Relaxed structures: CaSc2SiN4

In CaSc2SiN4, one N atom in 16 (next to 1 Si) was replaced by O or S. All runs used one cell of 32 atoms, in which the atoms and the lattice relaxed.

CaSc2SiN4 (Cmcm), relaxed in r2SCAN+rVV10:
{"group": "Cmcm", "cell": {"a": 3.12, "b": 10.977, "c": 10.976}, "sites": [["Ca", "4c", 0, 0.099, 0.75], ["N", "4a", 0, 0, 0], ["N", "4c", 0, 0.4161, 0.75], ["N", "8f", 0, 0.2589, 0.1219], ["Sc", "8f", 0, 0.3693, 0.5366], ["Si", "4c", 0, 0.1717, 0.25]]}

O substituting for N (next to 1 Si) in CaSc2SiN4 (Cmcm), 1 in 16, relaxed in r2SCAN:
32
Lattice="-1.5617 5.5119 0.0268 6.2506 0.0011 0.0003 -3.1258 -0.0542 -10.9748" pbc="T T T"
Sc -0.002 4.036 -10.554
Sc -3.123 4.028 -10.545
N -1.562 2.59 -9.62
N 1.563 2.593 -9.621
Ca 0 1.023 -8.261
Ca 3.125 1.032 -8.182
Si -1.556 3.547 -8.215
Si 1.557 3.547 -8.216
N -3.127 4.515 -8.199
N 0.002 4.513 -8.216
N -1.57 2.597 -6.802
N 1.571 2.592 -6.803
Sc 0.002 4.02 -5.88
Sc 3.123 4.05 -5.923
N -1.572 5.462 -5.46
N 1.574 5.47 -5.448
Sc -1.532 1.36 -5.09
Sc 1.531 1.354 -5.093
O 3.121 2.806 -4.117
N 0.003 2.85 -4.147
N 1.579 0.968 -2.758
N 4.672 0.969 -2.758
Si -0.002 1.93 -2.735
Si 3.127 1.887 -2.709
Ca 1.545 4.461 -2.667
Ca -1.543 4.483 -2.596
N 3.124 2.92 -1.38
N 0.002 2.885 -1.332
Sc 1.557 1.45 -0.39
Sc 4.694 1.452 -0.39
N 3.125 0.012 -0.015
N -1.561 5.503 -0.042

O substituting for N (next to 1 Si) in CaSc2SiN4 (Cmcm), 1 in 16, relaxed in PBEsol:
32
Lattice="-1.5555 5.4788 0.0276 6.2272 0.0014 0.0002 -3.114 -0.0558 -10.9149" pbc="T T T"
Sc -3.111 3.998 -10.486
Sc -0.002 4.007 -10.495
N -1.556 2.571 -9.571
N 1.558 2.573 -9.572
Ca 0 1.032 -8.2
Si -1.551 3.548 -8.171
Si 1.552 3.548 -8.171
N -3.115 4.514 -8.154
N 0.003 4.513 -8.173
Ca 3.114 1.041 -8.133
N -1.564 2.583 -6.758
N 1.565 2.579 -6.759
Sc 0.003 3.997 -5.85
Sc 3.112 4.024 -5.889
N -1.566 5.436 -5.446
N 1.568 5.441 -5.424
Sc 1.526 1.349 -5.064
Sc -1.527 1.355 -5.061
N 0.002 2.832 -4.13
O 3.11 2.79 -4.101
N 1.571 0.934 -2.743
N 4.657 0.933 -2.744
Si -0.002 1.895 -2.718
Si 3.115 1.854 -2.694
Ca -1.536 4.441 -2.57
Ca 1.538 4.42 -2.641
N 3.113 2.898 -1.364
N 0.002 2.866 -1.317
Sc 1.552 1.44 -0.388
Sc 4.676 1.442 -0.389
N -1.555 5.464 -0.051
N 3.113 0.006 -0.025

O substituting for N (next to 1 Si) in CaSc2SiN4 (Cmcm), 1 in 16, relaxed in r2SCAN+rVV10:
32
Lattice="-1.5592 5.4991 0.027 6.2403 0.001 0.0002 -3.1205 -0.0545 -10.949" pbc="T T T"
Sc -3.118 4.019 -10.52
Sc -0.002 4.027 -10.529
N -1.559 2.584 -9.597
N 1.56 2.587 -9.599
Ca 0 1.023 -8.238
Ca 3.12 1.032 -8.17
Si -1.554 3.543 -8.195
Si 1.555 3.544 -8.196
N -3.122 4.511 -8.178
N 0.002 4.509 -8.195
N -1.568 2.588 -6.786
N 1.568 2.584 -6.787
Sc 0.002 4.011 -5.867
Sc 3.118 4.038 -5.906
N -1.57 5.447 -5.444
N 1.571 5.455 -5.429
Sc -1.53 1.357 -5.076
Sc 1.529 1.351 -5.079
N 0.002 2.844 -4.137
O 3.117 2.801 -4.107
N 1.576 0.96 -2.751
N 4.665 0.959 -2.751
Si -0.002 1.92 -2.727
Si 3.122 1.878 -2.702
Ca 1.543 4.447 -2.668
Ca -1.54 4.467 -2.604
N 3.119 2.913 -1.376
N 0.001 2.879 -1.328
Sc 1.555 1.448 -0.389
Sc 4.686 1.45 -0.39
N 3.12 0.013 -0.014
N -1.559 5.492 -0.038

S substituting for N (next to 1 Si) in CaSc2SiN4 (Cmcm), 1 in 16, relaxed in r2SCAN:
32
Lattice="-1.5673 5.5478 -0.0152 6.27 0.0002 -0.0009 -3.1333 0.031 -11.2917" pbc="T T T"
Sc -3.134 4.072 -10.842
Sc -0.001 4.076 -10.846
N -1.568 2.625 -9.9
N 1.57 2.628 -9.905
N -3.134 4.599 -8.574
N 0.001 4.597 -8.562
Si -1.531 3.618 -8.52
Si 1.533 3.625 -8.527
Ca 0.011 1.083 -8.437
Ca 3.126 1.116 -8.378
N -1.555 2.741 -7.06
N 1.558 2.743 -7.068
Sc 3.128 4.312 -6.413
Sc 0.008 4.143 -6.09
N 0.012 0.13 -5.932
N 3.131 0.147 -5.896
Sc 1.526 1.473 -5.353
Sc -1.515 1.48 -5.338
N 0.006 2.839 -4.289
S 3.146 3.232 -4.217
N 1.576 0.936 -2.804
N 4.697 0.945 -2.795
Si -0.005 1.938 -2.838
Si 3.138 1.797 -2.649
Ca -1.54 4.531 -2.411
Ca 1.529 4.471 -2.43
N 0 2.836 -1.365
N 3.129 2.8 -1.28
Sc 1.553 1.398 -0.358
Sc 4.717 1.397 -0.367
N 1.564 5.453 -0.093
N 4.704 5.45 -0.094

S substituting for N (next to 1 Si) in CaSc2SiN4 (Cmcm), 1 in 16, relaxed in PBEsol:
32
Lattice="-1.5603 5.5116 -0.012 6.2437 0.0007 -0.0013 -3.1195 0.0242 -11.2249" pbc="T T T"
Sc -3.119 4.035 -10.777
Sc 0 4.041 -10.782
N -1.56 2.599 -9.845
N 1.564 2.602 -9.85
Si -1.523 3.61 -8.468
Si 1.528 3.617 -8.475
N -3.119 4.587 -8.524
N 0.002 4.591 -8.506
Ca 0.011 1.087 -8.376
Ca 3.114 1.117 -8.327
N -1.547 2.718 -7.008
N 1.553 2.72 -7.016
Sc 3.116 4.28 -6.376
Sc 0.009 4.111 -6.052
N 0.012 0.127 -5.897
N 3.119 0.143 -5.861
Sc -1.511 1.469 -5.3
Sc 1.523 1.464 -5.314
N 0.006 2.826 -4.269
S 3.133 3.214 -4.195
N 1.563 0.905 -2.791
N 4.682 0.912 -2.782
Si -0.004 1.908 -2.821
Si 3.125 1.766 -2.636
Ca 1.523 4.428 -2.411
Ca -1.535 4.489 -2.392
N -0.001 2.814 -1.345
N 3.116 2.784 -1.268
Sc 1.547 1.387 -0.359
Sc 4.697 1.387 -0.368
N 1.558 5.414 -0.103
N 4.685 5.411 -0.094

S substituting for N (next to 1 Si) in CaSc2SiN4 (Cmcm), 1 in 16, relaxed in r2SCAN+rVV10:
32
Lattice="-1.5645 5.5342 -0.0148 6.2594 0.0004 -0.001 -3.1279 0.0301 -11.2614" pbc="T T T"
Sc -3.128 4.06 -10.813
Sc -0.001 4.065 -10.818
N -1.565 2.616 -9.873
N 1.567 2.619 -9.878
N -3.128 4.593 -8.552
Si -1.527 3.612 -8.496
Si 1.53 3.62 -8.503
N 0.001 4.592 -8.537
Ca 0.011 1.082 -8.414
Ca 3.121 1.115 -8.357
N -1.552 2.733 -7.039
N 1.556 2.735 -7.047
Sc 3.123 4.301 -6.395
Sc 0.008 4.132 -6.071
N 0.012 0.129 -5.911
N 3.126 0.146 -5.875
Sc -1.513 1.476 -5.317
Sc 1.525 1.47 -5.332
N 0.006 2.842 -4.272
S 3.14 3.226 -4.207
N 1.572 0.929 -2.802
N 4.69 0.936 -2.793
Si -0.005 1.93 -2.829
Si 3.133 1.788 -2.645
Ca -1.535 4.517 -2.412
Ca 1.524 4.458 -2.431
N 0 2.826 -1.358
N 3.125 2.793 -1.278
Sc 1.551 1.394 -0.358
Sc 4.709 1.393 -0.368
N 1.562 5.44 -0.096
N 4.697 5.436 -0.094
